V6InSb (Pm-3)

V6InSb was derived from V6SnSb (Pm-3) by replacing Sn by In.

How was it computed?
Structure relaxed by r2SCAN in our DFT code. Relaxed separately: the hybrid HSE06 (our DFT code), PBEsol (our DFT code) and the hybrid HSEsol+SOC (our DFT code).

Computing times, on virtual CPUs of a shared AMD EPYC server
Method | k-points | One run
r2SCAN (our DFT code) | 7×7×7 | 25 s on 1 CPU
r2SCAN (GPAW) | 7×7×7 | not given
PBEsol (our DFT code) | 7×7×7 | 16 s on 1 CPU
r2SCAN+SOC (our DFT code) | 7×7×7 | 48 s on 1 CPU
HSE06 (our DFT code) | 6×6×6 | 40 s on 4 CPUs
HSEsol+SOC (our DFT code) | 6×6×6 | 2.2 min on 12 CPUs
PBEsol+DMFT (w2dynamics) | 10×10×10 | not given
One run is the wall time to compute the 8-atom cell from scratch, at fixed geometry with those k-points, plus any analysis of its bands, orbitals and charges, which differs between methods. DMFT's k-points and times are for primitive cells, which can have fewer atoms, and one run covers its bands and all the iterations of its loop.

HSE06 tends to make a metal's bands too wide and its moments too large, so a GGA is often nearer to measurement. HSEsol+SOC tends to make a metal's bands too wide and its moments too large, so a GGA is often nearer to measurement. HSEsol is HSE06's screened hybrid on PBEsol in place of PBE. The density of states is a broadened average over interpolated bands, and can be 20% or more from the value at the Fermi level itself.

Where are the atoms?
{"space_group": "Pm-3 (No. 200)", "abc_angstrom": [4.926, 4.926, 4.926], "angles": [90, 90, 90], "sites": [["V", "6f", 0, 0.5, 0.255], ["In", "1a", 0, 0, 0], ["Sb", "1b", 0.5, 0.5, 0.5]]}

What does the calculation predict?
Property | Method and value
Formation energy (eV/atom) | r2SCAN gives −0.084, HSE06 gives −0.116, PBEsol gives −0.066
Volume per atom (Å³) | r2SCAN gives 14.94, HSE06 gives 14.72, PBEsol gives 14.63, HSEsol+SOC gives 14.34
Bulk modulus (GPa) | PBEsol gives 177
Density of states at E_F (states/eV per atom) | r2SCAN gives 1.42, HSE06 gives 0.81, PBEsol gives 1.51, HSEsol+SOC gives 0.85
Shear modulus (GPa) | PBEsol gives 32
Debye temperature from elasticity (K) | PBEsol gives 281
Highest phonon at Γ (cm⁻¹) | HSE06 gives 264, PBEsol gives 265

It has no band gap in r2SCAN, and the states at the Fermi level are mainly V d. It has none in HSE06 or HSEsol+SOC either. SOGGA11 in the program VASP disagrees on the volume per atom, giving 16.00 Å³. Dynamical mean-field theory (PBEsol+DMFT in w2dynamics; U = 4.9 eV and J = 0.64 eV on V d; a static U of 2 eV on Sb p) describes the paramagnet at 600 K. Such results depend on U and J, and some true Mott insulators stay metals. The paramagnet is a Fermi liquid. It has a mass enhancement of 1.4 and no large unscreened d moment.

What is known of its stability?
At 0 K, PBEsol finds an imaginary vibration in a supercell of 216 atoms, which may only come from too few k-points, though HSE06 finds no imaginary vibration at the zone centre.